Relaxed structures: Ga2SeS

In Ga2SeS, one Se atom in 8 was replaced by As, Br or Sb. All runs used one cell of 32 atoms, in which the atoms and the lattice relaxed.

As substituting for Se in Ga2SeS (P-6m2), 1 in 8, spin-polarized, relaxed in PBE+D3(BJ) (GPAW):
{"group": "P3m1", "cell": {"a": 7.446, "c": 15.225}, "sites": [["As", "1a", 0, 0, 0.8338], ["Ga", "1b", "1/3", "2/3", 0.0791], ["Ga", "1b", "1/3", "2/3", 0.9182], ["Ga", "1c", "2/3", "1/3", 0.4208], ["Ga", "1c", "2/3", "1/3", 0.5826], ["Ga", "3d", 0.1667, 0.3334, 0.4209], ["Ga", "3d", 0.1668, 0.3336, 0.5826], ["Ga", "3d", 0.3183, 0.1591, 0.916], ["Ga", "3d", 0.3328, 0.1664, 0.0776], ["S", "1b", "1/3", "2/3", 0.3525], ["S", "1b", "1/3", "2/3", 0.6506], ["S", "3d", 0.3329, 0.1664, 0.6504], ["S", "3d", 0.3333, 0.1666, 0.3527], ["Se", "1a", 0, 0, 0.1579], ["Se", "3d", 0.5004, 0.0008, 0.1575], ["Se", "3d", 0.5012, 0.0024, 0.8437]]}

Br substituting for Se in Ga2SeS (P-6m2), 1 in 8, spin-polarized, relaxed in PBE+D3(BJ) (GPAW):
{"group": "P3m1", "cell": {"a": 7.424, "c": 15.614}, "sites": [["Br", "1a", 0, 0, 0.8517], ["Ga", "1b", "1/3", "2/3", 0.0784], ["Ga", "1b", "1/3", "2/3", 0.9211], ["Ga", "1c", "2/3", "1/3", 0.4205], ["Ga", "1c", "2/3", "1/3", 0.5782], ["Ga", "3d", 0.1663, 0.3327, 0.5778], ["Ga", "3d", 0.1665, 0.3329, 0.4202], ["Ga", "3d", 0.3378, 0.1689, 0.0805], ["Ga", "3d", 0.3767, 0.1884, 0.9257], ["S", "1b", "1/3", "2/3", 0.3536], ["S", "1b", "1/3", "2/3", 0.6445], ["S", "3d", 0.333, 0.1665, 0.6452], ["S", "3d", 0.3335, 0.1668, 0.3532], ["Se", "1a", 0, 0, 0.1549], ["Se", "3d", 0.0025, 0.5013, 0.1579], ["Se", "3d", 0.005, 0.5025, 0.8386]]}

Sb substituting for Se in Ga2SeS (P-6m2), 1 in 8, spin-polarized, relaxed in PBE+D3(BJ) (GPAW):
{"group": "P3m1", "cell": {"a": 7.403, "c": 15.686}, "sites": [["Ga", "1b", "1/3", "2/3", 0.0807], ["Ga", "1b", "1/3", "2/3", 0.9243], ["Ga", "1c", "2/3", "1/3", 0.4183], ["Ga", "1c", "2/3", "1/3", 0.5745], ["Ga", "3d", 0.1668, 0.3335, 0.4197], ["Ga", "3d", 0.1671, 0.3342, 0.5766], ["Ga", "3d", 0.3228, 0.1614, 0.9261], ["Ga", "3d", 0.3335, 0.1667, 0.082], ["S", "1b", "1/3", "2/3", 0.3527], ["S", "1b", "1/3", "2/3", 0.6446], ["S", "3d", 0.3324, 0.1662, 0.3525], ["S", "3d", 0.3353, 0.1677, 0.6427], ["Sb", "1a", 0, 0, 0.8212], ["Se", "1a", 0, 0, 0.1602], ["Se", "3d", 0.0011, 0.5005, 0.1596], ["Se", "3d", 0.5013, 0.0027, 0.8487]]}
